Relaxed structures: Zr3Ta2C5

The amount of N in Zr3Ta2C5 was varied, by putting it in place of one C atom (site 3 of 3) in cells of 40 and 10 atoms. In each cell the atoms and the lattice relaxed.

Zr3Ta2C5 (R-3m), relaxed in r2SCAN (our DFT code):
{"group": "R-3m", "cell": {"a": 3.25, "c": 39.992}, "sites": [["C", "3a", 0, 0, 0], ["C", "6c", 0, 0, 0.2016], ["C", "6c", 0, 0, 0.4028], ["Ta", "6c", 0, 0, 0.1005], ["Zr", "3b", 0, 0, 0.5], ["Zr", "6c", 0, 0, 0.2992]]}

Zr3Ta2C5 (R-3m), relaxed in PBEsol (Quantum ESPRESSO):
{"group": "R-3m", "cell": {"a": 3.226, "c": 39.689}, "sites": [["C", "3a", 0, 0, 0], ["C", "6c", 0, 0, 0.2015], ["C", "6c", 0, 0, 0.4026], ["Ta", "6c", 0, 0, 0.1006], ["Zr", "3b", 0, 0, 0.5], ["Zr", "6c", 0, 0, 0.2992]]}

Zr3Ta2C5 (R-3m), relaxed in LAK (VASP):
{"group": "R-3m", "cell": {"a": 3.273, "c": 40.277}, "sites": [["C", "3a", 0, 0, 0], ["C", "6c", 0, 0, 0.2016], ["C", "6c", 0, 0, 0.4028], ["Ta", "6c", 0, 0, 0.1005], ["Zr", "3b", 0, 0, 0.5], ["Zr", "6c", 0, 0, 0.2993]]}

N substituting for C (site 3 of 3) in Zr3Ta2C5 (R-3m), 5% N, relaxed in r2SCAN (our DFT code):
{"group": "R-3m", "cell": {"a": 6.495, "c": 39.899}, "sites": [["C", "6c", 0, 0, 0.2017], ["C", "6c", 0, 0, 0.4023], ["C", "9e", 0, 0.5, 0], ["C", "18h", 0.0002, 0.5001, 0.2017], ["C", "18h", 0.0009, 0.5004, 0.5975], ["N", "3a", 0, 0, 0], ["Ta", "6c", 0, 0, 0.1004], ["Ta", "18h", 0.0004, 0.5002, 0.1004], ["Zr", "3b", 0, 0, 0.5], ["Zr", "6c", 0, 0, 0.2992], ["Zr", "9d", 0, 0.5, 0.5], ["Zr", "18h", 0.0007, 0.5003, 0.2991]]}

N substituting for C (site 3 of 3) in Zr3Ta2C5 (R-3m), 5% N, relaxed in PBE (our DFT code):
{"group": "R-3m", "cell": {"a": 6.502, "c": 39.939}, "sites": [["C", "6c", 0, 0, 0.2016], ["C", "6c", 0, 0, 0.4022], ["C", "9e", 0, 0.5, 0], ["C", "18h", 0.0002, 0.5001, 0.2016], ["C", "18h", 0.0008, 0.5004, 0.5976], ["N", "3a", 0, 0, 0], ["Ta", "6c", 0, 0, 0.1004], ["Ta", "18h", 0.0004, 0.5002, 0.1004], ["Zr", "3b", 0, 0, 0.5], ["Zr", "6c", 0, 0, 0.2992], ["Zr", "9d", 0, 0.5, 0.5], ["Zr", "18h", 0.0006, 0.5003, 0.2991]]}

N substituting for C (site 3 of 3) in Zr3Ta2C5 (R-3m), 20% N, relaxed in r2SCAN (our DFT code):
10
Lattice="-3.2364 0 0 -1.6182 -2.8028 0 1.6182 0.9343 13.2422" pbc="T T T"
N 0 0 0
Zr -3.236 -1.869 1.379
C -1.618 -0.934 2.715
Ta 0 0 3.97
C -3.236 -1.869 5.229
Zr -1.618 -0.934 6.621
C 0 0 8.013
Ta -3.236 -1.869 9.272
C -1.618 -0.934 10.527
Zr 0 0 11.863

N substituting for C (site 3 of 3) in Zr3Ta2C5 (R-3m), 20% N, relaxed in PBE (our DFT code):
10
Lattice="-3.2412 0 0 -1.6206 -2.807 0 1.6206 0.9357 13.2588" pbc="T T T"
N 0 0 0
Zr -3.241 -1.871 1.377
C -1.621 -0.936 2.719
Ta 0 0 3.977
C -3.241 -1.871 5.238
Zr -1.621 -0.936 6.629
C 0 0 8.021
Ta -3.241 -1.871 9.282
C -1.621 -0.936 10.54
Zr 0 0 11.882

N substituting for C (site 3 of 3) in Zr3Ta2C5 (R-3m), 20% N, relaxed in PBEsol (Quantum ESPRESSO):
10
Lattice="-3.2135 0 0 -1.6068 -2.783 0 1.6068 0.9277 13.1457" pbc="T T T"
N 0 0 0
Zr -3.214 -1.855 1.358
C -1.607 -0.928 2.695
Ta 0 0 3.942
C -3.214 -1.855 5.192
Zr -1.607 -0.928 6.573
C 0 0 7.954
Ta -3.214 -1.855 9.204
C -1.607 -0.928 10.451
Zr 0 0 11.787

N substituting for C (site 3 of 3) in Zr3Ta2C5 (R-3m), 20% N, relaxed in LAK (VASP):
10
Lattice="-3.2598 0 0 -1.6299 -2.8231 0 1.6299 0.941 13.3415" pbc="T T T"
N 0 0 0
Zr -3.26 -1.882 1.398
C -1.63 -0.941 2.739
Ta 0 0 4.003
C -3.26 -1.882 5.269
Zr -1.63 -0.941 6.671
C 0 0 8.073
Ta -3.26 -1.882 9.339
C -1.63 -0.941 10.603
Zr 0 0 11.944
